Computed properties of TaMo2B6 (P6/mmm)

The starting structure is that of MoB2 (P6/mmm), with 1/3 of the Mo replaced by Ta in one ordered arrangement.

GPAW relaxed the cell in PBEsol, with GPAW's PBE PAW data sets, plane waves to 500 eV, Gaussian smearing of 0.1 eV. A copy was also relaxed with the machine-learned potential PET-OMAD-S.

Computing times, on virtual CPUs of a shared server
Method | k-points | One run
PBEsol (GPAW) | 12×12×3 | 84 s on 2 CPUs
SCAN (VASP) | 12×12×3 | not given
PET-OMAD-S | n/a | under 1 s on 1 CPU
One run is the wall time to compute the 9-atom cell from scratch, at fixed geometry with those k-points, plus any analysis of its bands, orbitals and charges, which differs between methods.

The density of states is a broadened average over interpolated bands, and can be 20% or more from the value at the Fermi level itself. PBEsol: This metal's phonons change too much with the k-mesh or smearing to give. The k-mesh alone can make changes of about 3% in the density of states, so its trend here is hardly resolved.

Hexagonal, P6/mmm (No. 191), with a = 3.057 Å, c = 9.752 Å
B 2c (1/3, 2/3, 0), 4h (1/3, 2/3, 0.332)
Mo 2e (0, 0, 0.165)
Ta 1b (0, 0, 1/2)

Formation energy (eV/atom): PBEsol gives −0.462, PET-OMAD-S gives −0.459
Volume per atom (Å³): PBEsol gives 8.77, PET-OMAD-S gives 8.75
Bulk modulus (GPa): PET-OMAD-S gives 272
Density of states at E_F (states/eV per atom): PBEsol gives 0.49

It has no band gap in PBEsol.

At 0 K, PBEsol finds it unstable, with imaginary vibration at the zone centre (down to 82i cm⁻¹).